ZrRuCoIn (F-43m)

This crystal was derived from HfRuCoAl (F-43m) by replacing Hf by Zr, then replacing Al by In.

PBEsol: plane-wave DFT (our DFT code), gave the structure
MACE-MPA-0: machine-learned potential, relaxed for itself
r2SCAN-L: meta-GGA DFT (VASP), relaxed for itself
r2SCAN: meta-GGA DFT (our DFT code), relaxed for itself

Computing times, on virtual CPUs of a shared AMD EPYC server
Method | k-points | One run
PBEsol (our DFT code) | 10×10×10 | 65 s on 1 CPU
r2SCAN-L (VASP) | 10×10×10 | not given
r2SCAN (our DFT code) | 10×10×10 | 21 s on 1 CPU
HISS (our DFT code) | 8×8×8 | 89 s on 4 CPUs
HSE06 (our DFT code) | 8×8×8 | 72 s on 4 CPUs
RPA@r2SCAN (VASP) | n/a | not given
MACE-MPA-0 | n/a | under 1 s on 1 CPU
One run is the wall time to compute the 4-atom cell from scratch, at fixed geometry with those k-points, plus any analysis of its bands, orbitals and charges, which differs between methods. The RPA's time for a cell covers about twenty starts of its program, on the primitive cell and several k-meshes, which count as one run.

The properties listed below are for a state with no moment on Co. The Fermi velocity is from interpolated bands, which at times puts it 10 to 20% too low. r2SCAN-L is an orbital-free form of r2SCAN, which takes the density's Laplacian in place of the kinetic energy density. The density of states is a broadened average over interpolated bands, and can be 20% or more from the value at the Fermi level itself.

data_ZrRuCoIn
_symmetry_space_group_name_H-M 'F-43m'
_symmetry_Int_Tables_number 216
_cell_length_a 6.303
_cell_length_b 6.303
_cell_length_c 6.303
_cell_angle_alpha 90
_cell_angle_beta 90
_cell_angle_gamma 90
loop_
_atom_site_label
_atom_site_fract_x
_atom_site_fract_y
_atom_site_fract_z
In1 0 0 0.5
Co1 0.25 0.25 0.25
Ru1 0.25 0.25 0.75
Zr1 0 0 0

At 0 K, PBEsol finds no imaginary vibration at the zone centre. The RPA's numerical error is about 5 meV per atom in a crystal with a clear gap and 15 in one without, or at times three times that, so it doesn't resolve smaller differences. Its formation energies count from magnetic elements whose own energies can be 0.1 to 0.2 eV per atom off. In RPA@r2SCAN (VASP), at the PBEsol geometry and so with some strain energy, this crystal's formation energy from the elements is −0.375 eV/atom.

Property | PBEsol | MACE-MPA-0 | r2SCAN-L | r2SCAN
Formation energy (eV/atom) | −0.342 | −0.308 | n/a | −0.347
Volume per atom (Å³) | 15.65 | 16.39 | 16.17 | 15.96
Bulk modulus (GPa) | 185 | 153 | n/a | 180
Density of states at E_F (states/eV per atom) | 0.19 | n/a | 0.18 | 0.15
Shear modulus (GPa) | 86 | 71 | n/a | 93
Debye temperature from elasticity (K) | 397 | 363 | n/a | 411
Highest phonon at Γ (cm⁻¹) | 208 | 197 | n/a | 210
Mean Fermi velocity (10⁵ m/s) | 3.3 | n/a | 3.0 | 3.1

It has no band gap in PBEsol, and the states at the Fermi level are mainly Co d and Ru d.